Relaxed structures: Na5BrI4

Films of Na5BrI4 were cut with (001), (100) or (110) faces. Each has the bulk's composition, and bare surfaces. Indices refer to the conventional cell of the ordered crystal (I4/mmm). On the cubic axes of the simpler crystal in which Br and I aren't told apart, (001) is of the type {100}, (100) is of the type {110} and (110) is of the type {100}. The in-plane lattice was held at the bulk's, and all atoms relaxed.

Na5BrI4 (I4/mmm), relaxed in PBEsol:
{"group": "I4/mmm", "cell": {"a": 4.477, "c": 31.527}, "sites": [["Br", "2b", 0, 0, 0.5], ["I", "4e", 0, 0, 0.0983], ["I", "4e", 0, 0, 0.3018], ["Na", "2a", 0, 0, 0], ["Na", "4e", 0, 0, 0.2003], ["Na", "4e", 0, 0, 0.4057]]}

The (001) surface of Na5BrI4 (I4/mmm), 15.8 Å film, relaxed in HSE06:
10
Lattice="4.5343 0 0 0 4.5343 0 0 0 25.6284" pbc="T T F"
I 0 0 6.407
Na 2.267 2.267 6.549
I 2.267 2.267 9.708
Na 0 0 9.761
Br 0 0 12.814
Na 2.267 2.267 12.814
Na 0 0 15.867
I 2.267 2.267 15.921
Na 2.267 2.267 19.08
I 0 0 19.222

The (001) surface of Na5BrI4 (I4/mmm), 15.8 Å film, relaxed in PBEsol:
10
Lattice="4.4765 0 0 0 4.4765 0 0 0 25.6284" pbc="T T F"
I 0 0 6.492
Na 2.238 2.238 6.609
I 2.238 2.238 9.734
Na 0 0 9.795
Br 0 0 12.814
Na 2.238 2.238 12.814
Na 0 0 15.833
I 2.238 2.238 15.894
Na 2.238 2.238 19.02
I 0 0 19.137

The (001) surface of Na5BrI4 (I4/mmm), 15.8 Å film, relaxed in r2SCAN:
10
Lattice="4.5126 0 0 0 4.5126 0 0 0 25.6284" pbc="T T F"
I 0 0 6.436
Na 2.256 2.256 6.57
I 2.256 2.256 9.72
Na 0 0 9.777
Br 0 0 12.814
Na 2.256 2.256 12.814
Na 0 0 15.851
I 2.256 2.256 15.908
Na 2.256 2.256 19.058
I 0 0 19.192

The (100) surface of Na5BrI4 (I4/mmm), 9.0 Å film, relaxed in HSE06:
40
Lattice="31.9399 0 0 0 4.5343 0 0 0 19.7152" pbc="T T F"
I 6.282 2.267 6.335
I 12.804 2.267 6.269
I 19.136 2.267 6.269
I 25.658 2.267 6.335
Br 0 2.267 6.736
Na 9.558 2.267 6.7
Na 22.382 2.267 6.7
Na 3.011 2.267 6.831
Na 28.928 2.267 6.831
Na 15.97 2.267 6.861
Na 12.9 0 8.397
Na 19.04 0 8.397
Na 6.371 0 8.484
Na 25.569 0 8.484
Na 0 0 8.619
Br 15.97 0 8.657
I 9.597 0 8.758
I 22.343 0 8.758
I 3.142 0 8.89
I 28.798 0 8.89
I 12.828 2.267 10.825
I 19.112 2.267 10.825
I 6.373 2.267 10.957
I 25.567 2.267 10.957
Br 0 2.267 11.058
Na 15.97 2.267 11.096
Na 9.599 2.267 11.231
Na 22.341 2.267 11.231
Na 3.07 2.267 11.318
Na 28.869 2.267 11.318
Na 0 0 12.854
Na 12.959 0 12.884
Na 18.981 0 12.884
Na 6.412 0 13.015
Br 15.97 0 12.979
Na 25.528 0 13.015
I 3.166 0 13.447
I 9.688 0 13.38
I 22.252 0 13.38
I 28.774 0 13.447

The (100) surface of Na5BrI4 (I4/mmm), 9.0 Å film, relaxed in PBEsol:
40
Lattice="31.5269 0 0 0 4.4765 0 0 0 19.7152" pbc="T T F"
I 12.639 2.238 6.312
I 18.888 2.238 6.312
I 6.206 2.238 6.364
I 25.321 2.238 6.364
Na 9.432 2.238 6.72
Na 22.095 2.238 6.72
Br 0 2.238 6.77
Na 2.976 2.238 6.839
Na 28.551 2.238 6.839
Na 15.763 2.238 6.903
Na 12.728 0 8.443
Na 18.799 0 8.443
Na 6.297 0 8.512
Na 25.23 0 8.512
Na 0 0 8.664
Br 15.763 0 8.722
I 9.479 0 8.792
I 22.048 0 8.792
I 3.117 0 8.909
I 28.409 0 8.909
I 12.646 2.238 10.806
I 18.881 2.238 10.806
I 6.285 2.238 10.923
I 25.242 2.238 10.923
Br 0 2.238 10.993
Na 15.763 2.238 11.051
Na 9.467 2.238 11.204
Na 22.06 2.238 11.204
Na 3.036 2.238 11.273
Na 28.491 2.238 11.273
Na 0 0 12.812
Na 12.788 0 12.876
Br 15.763 0 12.945
Na 18.739 0 12.876
Na 6.332 0 12.995
Na 25.195 0 12.995
I 3.125 0 13.403
I 9.557 0 13.352
I 21.97 0 13.352
I 28.402 0 13.403

The (100) surface of Na5BrI4 (I4/mmm), 9.0 Å film, relaxed in r2SCAN:
40
Lattice="31.7881 0 0 0 4.5126 0 0 0 19.7152" pbc="T T F"
I 6.254 2.256 6.348
I 12.751 2.256 6.292
I 19.037 2.256 6.292
I 25.534 2.256 6.348
Na 9.511 2.256 6.691
Na 22.277 2.256 6.691
Br 0 2.256 6.762
Na 2.992 2.256 6.82
Na 28.796 2.256 6.82
Na 15.894 2.256 6.877
Na 12.837 0 8.436
Na 18.951 0 8.436
Na 6.341 0 8.513
Na 25.447 0 8.513
Na 0 0 8.663
Br 15.894 0 8.696
I 9.553 0 8.765
I 22.235 0 8.765
I 3.131 0 8.892
I 28.657 0 8.892
I 12.763 2.256 10.823
I 19.025 2.256 10.823
I 6.341 2.256 10.95
I 25.447 2.256 10.95
Br 0 2.256 11.019
Na 15.894 2.256 11.052
Na 9.553 2.256 11.202
Na 22.235 2.256 11.202
Na 3.057 2.256 11.279
Na 28.731 2.256 11.279
Na 0 0 12.838
Na 12.902 0 12.896
Na 18.886 0 12.896
Na 6.383 0 13.025
Br 15.894 0 12.953
Na 25.405 0 13.025
I 3.143 0 13.424
I 9.64 0 13.367
I 22.148 0 13.367
I 28.645 0 13.424

The (110) surface of Na5BrI4 (I4/mmm), 12.7 Å film, relaxed in HSE06:
40
Lattice="6.4124 0 0 -3.2062 15.9699 0 0 0 22.4967" pbc="T T F"
I 3.206 3.097 6.32
I 0 6.327 6.296
I 3.206 9.642 6.296
I 0 12.873 6.32
Na 3.206 6.388 6.515
Na 0 9.582 6.515
Na 0 2.986 6.555
Na 3.206 12.984 6.555
Br 0 0 6.714
Na 3.206 0 6.824
Na 0 6.39 9.543
Na 3.206 9.58 9.543
Na 3.206 3.055 9.566
Na 0 12.915 9.566
Na 0 0 9.694
Br 3.206 0 9.741
I 0 3.162 9.693
I 3.206 6.353 9.655
I 0 9.617 9.655
I 3.206 12.808 9.693
Br 0 0 12.756
Na 3.206 0 12.803
I 3.206 3.162 12.804
I 0 6.353 12.841
I 3.206 9.617 12.841
I 0 12.808 12.804
Na 0 3.055 12.931
Na 3.206 12.915 12.931
Na 3.206 6.39 12.954
Na 0 9.58 12.954
Na 0 0 15.673
Br 3.206 0 15.783
Na 3.206 2.986 15.942
Na 0 12.984 15.942
Na 0 6.388 15.982
Na 3.206 9.582 15.982
I 0 3.097 16.177
I 3.206 6.327 16.201
I 0 9.642 16.201
I 3.206 12.873 16.177

The (110) surface of Na5BrI4 (I4/mmm), 12.7 Å film, relaxed in PBEsol:
40
Lattice="6.3307 0 0 -3.1654 15.7635 0 0 0 22.4967" pbc="T T F"
I 3.165 3.075 6.378
I 0 6.243 6.361
I 3.165 9.521 6.361
I 0 12.689 6.378
Na 0 2.959 6.605
Na 3.165 6.309 6.571
Na 0 9.454 6.571
Na 3.165 12.804 6.605
Br 0 0 6.765
Na 3.165 0 6.869
Na 3.165 3.016 9.583
Na 0 6.313 9.569
Na 3.165 9.45 9.569
Na 0 12.748 9.583
Na 0 0 9.718
I 0 3.129 9.718
I 3.165 6.265 9.687
I 0 9.498 9.687
I 3.165 12.635 9.718
Br 3.165 0 9.764
Br 0 0 12.732
Na 3.165 0 12.779
I 3.165 3.129 12.779
I 0 6.265 12.81
I 3.165 9.498 12.81
I 0 12.635 12.779
Na 0 3.016 12.913
Na 3.165 6.313 12.928
Na 0 9.45 12.928
Na 3.165 12.748 12.913
Na 0 0 15.627
Br 3.165 0 15.732
Na 3.165 2.959 15.891
Na 0 6.309 15.926
Na 3.165 9.454 15.926
Na 0 12.804 15.891
I 0 3.075 16.119
I 3.165 6.243 16.136
I 0 9.521 16.136
I 3.165 12.689 16.119

The (110) surface of Na5BrI4 (I4/mmm), 12.7 Å film, relaxed in r2SCAN:
40
Lattice="6.3818 0 0 -3.1909 15.894 0 0 0 22.4967" pbc="T T F"
I 3.191 3.085 6.34
I 0 6.296 6.316
I 3.191 9.598 6.316
I 0 12.809 6.34
Na 3.191 6.355 6.525
Na 0 9.539 6.525
Na 0 2.975 6.567
Na 3.191 12.919 6.567
Br 0 0 6.741
Na 3.191 0 6.844
Na 3.191 3.039 9.577
Na 0 6.359 9.558
Na 3.191 9.535 9.558
Na 0 12.855 9.577
Na 0 0 9.709
I 0 3.145 9.698
I 3.191 6.321 9.662
I 0 9.573 9.662
I 3.191 12.749 9.698
Br 3.191 0 9.752
Br 0 0 12.745
Na 3.191 0 12.787
I 3.191 3.145 12.799
I 0 6.321 12.835
I 3.191 9.573 12.835
I 0 12.749 12.799
Na 0 3.039 12.919
Na 3.191 6.359 12.939
Na 0 9.535 12.939
Na 3.191 12.855 12.919
Na 0 0 15.653
Br 3.191 0 15.756
Na 3.191 2.975 15.93
Na 0 12.919 15.93
Na 0 6.355 15.972
Na 3.191 9.539 15.972
I 0 3.085 16.156
I 3.191 6.296 16.181
I 0 9.598 16.181
I 3.191 12.809 16.156
